Relaxed structures: Pb3ZrTi2O9

In Pb3ZrTi2O9, every Ti atom was replaced by Sn or Hf. Each began in the structure of Pb3ZrTi2O9, and the atoms and the lattice relaxed within its symmetry.

Pb3ZrTi2O9 (P4mm), relaxed in rev-vdW-DF2 (VASP):
{"group": "P4mm", "cell": {"a": 3.982, "c": 12.628}, "sites": [["O", "1b", 0.5, 0.5, 0.3503], ["O", "1b", 0.5, 0.5, 0.6706], ["O", "1b", 0.5, 0.5, 0.9931], ["O", "2c", 0, 0.5, 0.1542], ["O", "2c", 0, 0.5, 0.5083], ["O", "2c", 0, 0.5, 0.8302], ["Pb", "1a", 0, 0, 0.0259], ["Pb", "1a", 0, 0, 0.3861], ["Pb", "1a", 0, 0, 0.7048], ["Ti", "1b", 0.5, 0.5, 0.5286], ["Ti", "1b", 0.5, 0.5, 0.8522], ["Zr", "1b", 0.5, 0.5, 0.1932]]}

Pb3ZrSn2O9 (P4mm), unstable to distortion according to a learned potential, relaxed in rev-vdW-DF2 (VASP):
{"group": "P4mm", "cell": {"a": 4.131, "c": 12.493}, "sites": [["O", "1b", 0.5, 0.5, 0.0094], ["O", "1b", 0.5, 0.5, 0.3477], ["O", "1b", 0.5, 0.5, 0.6785], ["O", "2c", 0, 0.5, 0.1661], ["O", "2c", 0, 0.5, 0.4969], ["O", "2c", 0, 0.5, 0.8296], ["Pb", "1a", 0, 0, 0.0375], ["Pb", "1a", 0, 0, 0.3741], ["Pb", "1a", 0, 0, 0.7053], ["Sn", "1b", 0.5, 0.5, 0.5175], ["Sn", "1b", 0.5, 0.5, 0.849], ["Zr", "1b", 0.5, 0.5, 0.1859]]}

Pb3ZrHf2O9 (P4mm), unstable to distortion according to a learned potential, relaxed in rev-vdW-DF2 (VASP):
{"group": "P4mm", "cell": {"a": 4.13, "c": 12.641}, "sites": [["Hf", "1b", 0.5, 0.5, 0.5189], ["Hf", "1b", 0.5, 0.5, 0.8507], ["O", "1b", 0.5, 0.5, 0.0077], ["O", "1b", 0.5, 0.5, 0.3446], ["O", "1b", 0.5, 0.5, 0.6762], ["O", "2c", 0, 0.5, 0.1632], ["O", "2c", 0, 0.5, 0.4991], ["O", "2c", 0, 0.5, 0.8309], ["Pb", "1a", 0, 0, 0.0383], ["Pb", "1a", 0, 0, 0.3749], ["Pb", "1a", 0, 0, 0.7068], ["Zr", "1b", 0.5, 0.5, 0.1856]]}

Pb3ZrSn2O9 (P4mm), held on the lattice of Pb3ZrTi2O9, relaxed in rev-vdW-DF2 (VASP):
{"group": "P4mm", "cell": {"a": 3.982, "c": 12.629}, "sites": [["O", "1b", 0.5, 0.5, 0.0105], ["O", "1b", 0.5, 0.5, 0.3501], ["O", "1b", 0.5, 0.5, 0.6799], ["O", "2c", 0, 0.5, 0.1632], ["O", "2c", 0, 0.5, 0.4964], ["O", "2c", 0, 0.5, 0.8282], ["Pb", "1a", 0, 0, 0.0335], ["Pb", "1a", 0, 0, 0.3714], ["Pb", "1a", 0, 0, 0.702], ["Sn", "1b", 0.5, 0.5, 0.5222], ["Sn", "1b", 0.5, 0.5, 0.8533], ["Zr", "1b", 0.5, 0.5, 0.1916]]}
